Trigonal Sn5Si3 from first principles

Sn5Si3 was modelled from Ge5Si3 (R3m; itself made from Ge by substitution) by replacing Ge by Sn.

Method
PBEsol: plane-wave DFT (VASP), gave the structure
PET-OMat-S: machine-learned potential, relaxed for itself

Computing times, on virtual CPUs of a shared server
Method | k-points | One run
PBEsol (VASP) | 10×10×10 | 3.3 min on 8 CPUs
PET-OMat-S | n/a | under 1 s on 1 CPU
One run is the wall time to compute the 8-atom cell from scratch, at fixed geometry with those k-points, plus any analysis of its bands, orbitals and charges, which differs between methods.

The density of states is a broadened average over interpolated bands, and can be 20% or more from the value at the Fermi level itself.

Structure
{"space_group": "R3m (No. 160, hexagonal axes)", "abc_angstrom": [4.329, 4.329, 42.625], "angles": [90, 90, 120], "sites": [["Si", "3a", 0, 0, 0.9998], ["Si", "3a", 0, 0, 0.5612], ["Si", "3a", 0, 0, 0.8141], ["Sn", "3a", 0, 0, 0.3138], ["Sn", "3a", 0, 0, 0.2472], ["Sn", "3a", 0, 0, 0.5001], ["Sn", "3a", 0, 0, 0.7535], ["Sn", "3a", 0, 0, 0.0604]]}

Properties
Method | Formation energy (eV/atom) | Volume per atom (Å³) | Bulk modulus (GPa) | Density of states at E_F (states/eV per atom)
PBEsol | 0.135 | 28.83 | n/a | 0.06
PET-OMat-S | 0.146 | 30.07 | 46 | n/a

It has no band gap in PBEsol.

Stability
At 0 K, PET-OMat-S finds no imaginary vibration in a supercell of 32 atoms. In PBEsol it is unstable against its elements.